Relaxed structures: In5AlP6

In In5AlP6, every In atom was replaced by Ga or Sb. Each began in the structure of In5AlP6, and the atoms and the lattice relaxed within its symmetry.

Ga5AlP6 (Pm), relaxed in PBE (VASP):
{"group": "Pm", "cell": {"a": 6.74, "b": 3.894, "c": 9.534, "beta": 90.02}, "sites": [["Al", "1b", 0.833, 0.5, 0.6666], ["Ga", "1a", 0.3334, 0, 0.6665], ["Ga", "1a", 0.6667, 0, 0.3333], ["Ga", "1a", 0.9999, 0, 0.0001], ["Ga", "1b", 0.1668, 0.5, 0.3334], ["Ga", "1b", 0.5, 0.5, 0], ["P", "1a", 0.0002, 0, 0.25], ["P", "1a", 0.3333, 0, 0.9167], ["P", "1a", 0.6674, 0, 0.5837], ["P", "1b", 0.1659, 0.5, 0.5835], ["P", "1b", 0.5, 0.5, 0.2499], ["P", "1b", 0.8334, 0.5, 0.9162]]}
